Crystal record: Pd4In3Sn3 (P2/c)

This crystal was derived from Ni2In3 (P-3m1) by making a 2 + 2 superlattice of In and Sn (11-20) planes, then replacing Ni by Pd.

We optimised the atoms and lattice with plane-wave r2SCAN, keeping the symmetry. We then ran the hybrid HISS on the result. For comparison we relaxed it with the hybrid HSE06 and the machine-learned potential PET-OMat-S.

Computing times, on virtual CPUs of a shared AMD EPYC server
Method | k-points | One run
r2SCAN | 6×4×4 | 3.1 min on 2 CPUs
r2SCAN (second run) | 6×4×4 | 2 min on 2 CPUs
HISS | 6×4×4 | 2 min on 16 CPUs
HSE06 | 6×4×4 | 1.7 min on 16 CPUs
PET-OMat-S | n/a | under 1 s on 1 CPU
One run is the wall time to compute the 20-atom cell from scratch, at fixed geometry with those k-points, plus any analysis of its bands, orbitals and charges, which differs between methods.

HSE06 tends to make a metal's bands too wide and its moments too large, so a GGA is often nearer to measurement. HISS tends to make a metal's bands too wide and its moments too large, so a GGA is often nearer to measurement. HISS is a doubly range-separated hybrid on PBE, with exact exchange only at middle range. The density of states is a broadened average over interpolated bands, and can be 20% or more from the value at the Fermi level itself.

{"space_group": "P2/c (No. 13)", "abc_angstrom": [5.587, 9.14, 8.054], "angles": [90, 90.84, 90], "sites": [["Pd", "4g", 0.1694, 0.6221, 0.078], ["Pd", "4g", 0.1511, 0.1271, 0.0804], ["Sn", "2e", 0, 0.375, 0.25], ["In", "2e", 0, 0.1247, 0.75], ["Sn", "4g", 0.6552, 0.63, 0.0851], ["In", "4g", 0.647, 0.12, 0.0886]]}

Method | Formation energy (eV/atom) | Volume per atom (Å³) | Bulk modulus (GPa) | Density of states within 0.4 eV of E_F (states/eV per atom)
r2SCAN | −0.419 | 20.56 | n/a | 0.36
HSE06 | −0.544 | 20.52 | n/a | 0.32
PET-OMat-S | −0.407 | 21.25 | 79 | n/a
HISS | n/a | n/a | n/a | 0.30

It has no band gap in r2SCAN, and the states at the Fermi level are mainly Sn p, Pd d and In p. It has none in HISS or HSE06 either.

At 0 K, PET-OMat-S finds no imaginary vibration in a supercell of 80 atoms.